Relaxed structures: Pb3Sn2SeTe4

Films of Pb3Sn2SeTe4 with (100) faces were cut to different thicknesses. Each has the bulk's composition, and bare surfaces. Indices refer to the conventional cell of the ordered crystal (I4/mmm). The in-plane lattice was held at the bulk's, and all atoms relaxed.

Pb3Sn2SeTe4 (I4/mmm), relaxed in r2SCAN:
{"group": "I4/mmm", "cell": {"a": 4.531, "c": 31.999}, "sites": [["Pb", "2a", 0, 0, 0], ["Pb", "4e", 0, 0, 0.2011], ["Se", "2b", 0, 0, 0.5], ["Sn", "4e", 0, 0, 0.4048], ["Te", "4e", 0, 0, 0.0996], ["Te", "4e", 0, 0, 0.3036]]}

The (100) surface of Pb3Sn2SeTe4 (I4/mmm), 4.5 Å film, relaxed in r2SCAN:
20
Lattice="31.9988 0 0 0 4.5305 0 0 0 15.2327" pbc="T T F"
Pb 15.999 2.265 5.606
Te 12.757 2.265 5.991
Te 19.242 2.265 5.991
Pb 9.462 2.265 6.544
Pb 22.536 2.265 6.544
Te 6.196 2.265 6.728
Te 25.802 2.265 6.728
Se 15.999 0 7.324
Sn 2.937 2.265 7.35
Sn 29.062 2.265 7.35
Sn 13.063 0 7.883
Sn 18.936 0 7.883
Se 0 2.265 7.909
Te 9.803 0 8.505
Te 22.196 0 8.505
Pb 6.537 0 8.688
Pb 25.462 0 8.688
Te 3.243 0 9.242
Te 28.756 0 9.242
Pb 0 0 9.626

The (100) surface of Pb3Sn2SeTe4 (I4/mmm), 4.5 Å film, relaxed in PBEsol:
20
Lattice="31.5713 0 0 0 4.4654 0 0 0 15.2327" pbc="T T F"
Pb 15.786 2.233 5.74
Te 12.549 2.233 5.912
Te 19.022 2.233 5.912
Te 6.1 2.233 6.645
Pb 9.352 2.233 6.619
Pb 22.22 2.233 6.619
Te 25.471 2.233 6.645
Sn 2.954 2.233 7.411
Sn 28.617 2.233 7.411
Se 15.786 0 7.47
Sn 12.831 0 7.822
Sn 18.74 0 7.822
Se 0 2.233 7.762
Pb 6.434 0 8.614
Te 9.685 0 8.588
Te 21.886 0 8.588
Pb 25.137 0 8.614
Te 3.237 0 9.32
Te 28.335 0 9.32
Pb 0 0 9.492

The (100) surface of Pb3Sn2SeTe4 (I4/mmm), 6.7 Å film, relaxed in r2SCAN:
30
Lattice="31.9988 0 0 0 4.5305 0 0 0 17.4654" pbc="T T F"
Te 6.306 2.265 6.461
Te 25.693 2.265 6.461
Pb 9.292 2.265 6.557
Te 12.854 2.265 6.629
Te 19.145 2.265 6.629
Pb 22.707 2.265 6.557
Se 0 2.265 6.681
Sn 2.829 2.265 6.67
Pb 15.999 2.265 6.721
Sn 29.17 2.265 6.67
Pb 0 0 8.733
Te 3.167 0 8.733
Pb 6.439 0 8.733
Te 9.642 0 8.733
Sn 12.929 0 8.733
Se 15.999 0 8.733
Sn 19.07 0 8.733
Te 22.357 0 8.733
Pb 25.56 0 8.733
Te 28.832 0 8.733
Pb 15.999 2.265 10.744
Se 0 2.265 10.785
Sn 2.829 2.265 10.795
Te 12.854 2.265 10.837
Te 19.145 2.265 10.837
Sn 29.17 2.265 10.795
Pb 9.292 2.265 10.909
Pb 22.707 2.265 10.909
Te 6.306 2.265 11.004
Te 25.693 2.265 11.004

The (100) surface of Pb3Sn2SeTe4 (I4/mmm), 6.7 Å film, relaxed in PBEsol:
30
Lattice="31.5713 0 0 0 4.4654 0 0 0 17.4654" pbc="T T F"
Te 6.187 2.233 6.485
Te 25.384 2.233 6.485
Pb 9.196 2.233 6.576
Te 12.657 2.233 6.641
Te 18.914 2.233 6.641
Pb 22.375 2.233 6.576
Se 0 2.233 6.689
Sn 2.843 2.233 6.679
Pb 15.786 2.233 6.746
Sn 28.729 2.233 6.679
Pb 0 0 8.733
Te 3.147 0 8.733
Pb 6.346 0 8.733
Te 9.533 0 8.733
Sn 12.735 0 8.733
Se 15.786 0 8.733
Sn 18.837 0 8.733
Te 22.038 0 8.733
Pb 25.226 0 8.733
Te 28.424 0 8.733
Pb 15.786 2.233 10.72
Se 0 2.233 10.776
Sn 2.843 2.233 10.786
Te 12.657 2.233 10.825
Te 18.914 2.233 10.825
Sn 28.729 2.233 10.786
Pb 9.196 2.233 10.889
Pb 22.375 2.233 10.889
Te 6.187 2.233 10.981
Te 25.384 2.233 10.981

The (100) surface of Pb3Sn2SeTe4 (I4/mmm), 8.9 Å film, relaxed in r2SCAN:
40
Lattice="31.9988 0 0 0 4.5305 0 0 0 19.698" pbc="T T F"
Te 12.737 2.265 5.981
Pb 15.999 2.265 6.045
Te 19.262 2.265 5.981
Te 6.19 2.265 6.417
Pb 9.397 2.265 6.44
Pb 22.602 2.265 6.44
Te 25.809 2.265 6.417
Sn 2.907 2.265 7.085
Sn 29.091 2.265 7.085
Se 0 2.265 7.458
Se 15.999 0 7.814
Sn 12.893 0 7.911
Sn 19.106 0 7.911
Pb 6.42 0 8.438
Te 9.716 0 8.438
Te 22.283 0 8.438
Pb 25.579 0 8.438
Te 3.22 0 9.006
Te 28.779 0 9.006
Pb 0 0 9.26
Pb 15.999 2.265 10.438
Te 12.779 2.265 10.693
Te 19.22 2.265 10.693
Te 6.283 2.265 11.26
Pb 9.579 2.265 11.26
Pb 22.42 2.265 11.26
Te 25.716 2.265 11.26
Sn 3.106 2.265 11.787
Sn 28.893 2.265 11.787
Se 0 2.265 11.884
Se 15.999 0 12.24
Sn 13.092 0 12.613
Sn 18.907 0 12.613
Pb 6.602 0 13.258
Te 9.81 0 13.281
Te 22.189 0 13.281
Pb 25.397 0 13.258
Pb 0 0 13.653
Te 3.262 0 13.717
Te 28.737 0 13.717
